Zn2SnSiAs3P (P1)

This crystal was derived from Zn2SnSiAs4 (I-4) by replacing 25% of the As by P in an ordered pattern.

Method
Our DFT code relaxed the cell in HSE06, with our DFT code's soft PAW datasets, plane waves to 420 eV, Gaussian smearing of 0.02 eV, and energies, forces and stresses corrected to twice the k-points along each axis by r2SCAN's change. That geometry also served for PBEsol+U (VASP; U = 7.5 eV on Zn d). A copy was also relaxed with r2SCAN (our DFT code).

Computing times, on virtual CPUs of a shared Intel Xeon server
Method | k-points | One run
HSE06 (our DFT code) | 3×3×3 | 3.1 min on 1 CPU
r2SCAN (our DFT code) | 6×6×6 | 2.8 min on 2 CPUs
PBEsol+U (VASP) | 6×6×6 | not given
One run is the wall time to compute the 8-atom cell from scratch, at fixed geometry with those k-points, plus any analysis of its bands, orbitals and charges, which differs between methods. Semilocal runs correct the energies, forces and stresses of HSE06 (our DFT code) for a coarse k-mesh, and a single run's time leaves them out.

The formation energy's elemental references include orthorhombic P. The HSE06 k-mesh is coarse, which can put its gap about 0.05 eV off.

Properties
Property | Method and value
Band gap (eV) | HSE06 gives 1.61, r2SCAN gives 1.23, PBEsol+U gives 0.86
Formation energy (eV/atom) | HSE06 gives −0.280, r2SCAN gives −0.279
Volume per atom (Å³) | HSE06 gives 22.84, r2SCAN gives 22.63
Harmonic-mean hole mass (m_e) | r2SCAN gives 0.17

In HSE06 the gap is direct.

Stability
At 0 K, HSE06 finds no imaginary vibration at the zone centre. Its HSE06 energy of mixing from Zn2SnSiAs4 and Zn2SnSiP4 in the I-4 structure is +3 meV/atom.

Structure
The crystal is triclinic (P1). Its primitive cell in POSCAR format:
Zn2SnSiAs3P
1.0
-2.8492 2.8594 5.6288
2.8635 -2.8373 5.6248
2.8433 2.8313 -5.6176
Si Zn P As Sn
1 2 1 3 1
Direct
0.747 0.2449 0.488
0.9869 0.0028 0.9988
0.263 0.7594 0.5163
0.6368 0.1205 0.0229
0.8865 0.9016 0.5222
0.0973 0.617 0.9795
0.3789 0.3598 0.473
0.5036 0.4939 0.9992